Computed properties of Au5In (P4/mmm)

The starting structure is a calculated one from the Alexandria database (agm003196027).

Method
We optimised the atoms and lattice with plane-wave r2SCAN in our DFT code, keeping the symmetry. For comparison we relaxed it with the hybrid HSE06 (our DFT code).

Computing times, on virtual CPUs of a shared AMD EPYC server
Method | k-points | One run
r2SCAN (our DFT code) | 10×10×4 | 46 s on 1 CPU
r2SCAN+SOC (our DFT code) | 10×10×4 | 50 s on 2 CPUs
OFR2 (VASP) | 10×10×4 | not given
HSE06 (our DFT code) | 8×8×3 | 42 s on 4 CPUs
One run is the wall time to compute the 6-atom cell from scratch, at fixed geometry with those k-points, plus any analysis of its bands, orbitals and charges, which differs between methods.

The plasma energy is the unscreened one, from the bands' slopes on the Fermi surface, which was sampled on a fine grid of its own, and not on the k-mesh. It is not the plasmon's energy, which is shifted by transitions between bands. Among metals that have been measured, Drude fits to optical data mostly come within 10% of such values for simple and noble metals. They are up to about 40% lower for transition metals and their compounds, and lower still for strongly correlated ones. The mean over directions is a root mean square. Spin-orbit coupling can matter with Au: in tests on metals with 5d elements, it lowered the plasma energy by 5% typically and 17% at most. The product ρλ of resistivity and mean free path follows from the Fermi surface alone, which was sampled on a fine grid of its own, and not on the k-mesh. It assumes one mean free path λ for all electrons, and gives neither ρ nor λ by itself. The smaller it is, the less resistivity a thin film's or wire's surfaces add. As a guide to real films it is rough: among metals that have been measured, fits to resistivity against thickness match it for some, and are larger for most, at times tenfold. The mean over directions is a harmonic one. Spin-orbit coupling can matter with Au: in tests on W and Pt, it raised ρλ by 10 to 25%. HSE06 tends to make a metal's bands too wide and its moments too large, so a GGA is often nearer to measurement.

Properties
Property | Method and value
Formation energy (eV/atom) | r2SCAN gives −0.071, HSE06 gives −0.055
Volume per atom (Å³) | r2SCAN gives 18.43, HSE06 gives 18.58
Drude plasma energy (mean over directions), in eV | r2SCAN gives 7.59
Resistivity times mean free path, ρλ (mean over directions), in 10⁻¹⁶ Ω m² | r2SCAN gives 10.1

It has no band gap in r2SCAN. It has none in HSE06 either.

Stability
At 0 K, PBEsol in our DFT code finds an imaginary vibration in a supercell of 192 atoms, which may only come from too few k-points, though HSE06 finds no imaginary vibration at the zone centre.

Structure
The crystal is tetragonal (P4/mmm). Its primitive cell in JSON:
{"lattice_angstrom": [[3.595, 0.0, 0.0], [0.0, 3.595, 0.0], [0.0, 0.0, 8.558]], "species": ["In", "Au", "Au", "Au", "Au", "Au"], "fractional": [[0.5, 0.5, 0.5], [0.0, 0.0, 0.0], [0.0, 0.0, 0.3317], [0.0, 0.0, 0.6683], [0.5, 0.5, 0.1654], [0.5, 0.5, 0.8346]]}